Crystal record: CrMn5 (Amm2)

CrMn5 was modelled from CrNi5 (Amm2) by replacing Ni by Mn.

The geometry is from PBEsol (VASP, 500 eV cutoff) under symmetry constraints. Values from the machine-learned potential MACE-MPA-0 follow a separate relaxation.

Computing times, on virtual CPUs of a shared AMD EPYC server
Method | k-points | One run
PBEsol (VASP) | 14×9×14 | not given
r2SCAN (VASP) | 14×9×14 | not given
MACE-MPA-0 | n/a | under 1 s on 1 CPU
PBEsol+DMFT (w2dynamics) | 14×8×14 | 19 min on 16 CPUs
One run is the wall time to compute the 6-atom cell from scratch, at fixed geometry with those k-points, plus any analysis of its bands, orbitals and charges, which differs between methods. DMFT's k-points and times are for primitive cells, which can have fewer atoms, and one run covers its bands and all the iterations of its loop.

A machine-learned potential finds that this structure, once disturbed, distorts and gains at least 31 meV per atom. The properties listed below are for a state with no moment on Cr or Mn. The formation energy's elemental references include antiferromagnetic fcc Mn. The density of states is a broadened average over interpolated bands, and can be 20% or more from the value at the Fermi level itself.

data_CrMn5
_symmetry_space_group_name_H-M 'Amm2'
_symmetry_Int_Tables_number 38
_cell_length_a 4.012
_cell_length_b 2.452
_cell_length_c 12.802
_cell_angle_alpha 90
_cell_angle_beta 90
_cell_angle_gamma 90
loop_
_atom_site_label
_atom_site_fract_x
_atom_site_fract_y
_atom_site_fract_z
Cr1 0 0 0.0018
Mn1 0 0 0.6707
Mn2 0 0 0.3331
Mn3 0.5 0 0.8904
Mn4 0.5 0 0.5597
Mn5 0.5 0 0.2241

At 0 K, MACE-MPA-0 finds it unstable against strain. In PBEsol it is unstable against its elements.

Property | Method and value
Formation energy (eV/atom) | PBEsol gives 0.053, MACE-MPA-0 gives 0.042
Volume per atom (Å³) | PBEsol gives 10.49, MACE-MPA-0 gives 11.28
Density of states within 0.4 eV of E_F (states/eV per atom) | PBEsol gives 1.55

It has no band gap in PBEsol, and the states at the Fermi level are mainly Mn d. The force field MEAM disagrees on the volume per atom, giving 12.42 Å³. Dynamical mean-field theory (PBEsol+DMFT in w2dynamics; U = 4.5 eV and J = 0.7 eV on Cr d; U = 6 eV and J = 0.76 eV on Mn d) describes the paramagnet at 600 K. Such results depend on U and J. The paramagnet is a Fermi liquid. It has a mass enhancement of 1.5 and no large unscreened d moment.